Cu6S5Se (R3m)

This crystal was derived from Zn6S5Se (R3m; itself made from ZnS by substitution) by replacing Zn by Cu.

The geometry is from r2SCAN (VASP, 500 eV cutoff) under symmetry constraints. Values from PBEsol (Quantum ESPRESSO) and the machine-learned potential PET-OMAD-S follow a separate relaxation.

Computing times, on virtual CPUs of a shared AMD EPYC server
Method | k-points | One run
r2SCAN (VASP) | 9×9×9 | not given
PBEsol (Quantum ESPRESSO) | 9×9×9 | 10 min on 16 CPUs
HSE06 (VASP) | 5×5×5 | not given
PET-OMAD-S | n/a | under 1 s on 1 CPU
One run is the wall time to compute the 12-atom cell from scratch, at fixed geometry with those k-points, plus any analysis of its bands, orbitals and charges, which differs between methods.

The formation energy's elemental references include the S8 molecule. The density of states is a broadened average over interpolated bands, and can be 20% or more from the value at the Fermi level itself.

Method | Formation energy (eV/atom) | Volume per atom (Å³) | Bulk modulus (GPa) | Density of states within 0.4 eV of E_F (states/eV per atom)
r2SCAN | −0.261 | 17.71 | n/a | 0.77
PBEsol | −0.200 | 17.23 | n/a | 0.75
PET-OMAD-S | −0.200 | 17.28 | 90 | n/a

It has no band gap in r2SCAN, and the states at the Fermi level are mainly Cu d and S p.

At 0 K, PET-OMAD-S finds no imaginary vibration in a supercell of 48 atoms.

Trigonal, R3m (No. 160, hexagonal axes), with a = 3.653 Å, c = 55.177 Å
S 3a (0, 0, 0.5987), 3a (0, 0, 0.0418), 3a (0, 0, 0.4298), 3a (0, 0, 0.3204), 3a (0, 0, 0.8173)
Cu 3a (0, 0, 0.5587), 3a (0, 0, 0.1635), 3a (0, 0, 0.3893), 3a (0, 0, 0.2798), 3a (0, 0, 0.0010), 3a (0, 0, 0.7765)
Se 3a (0, 0, 0.2065)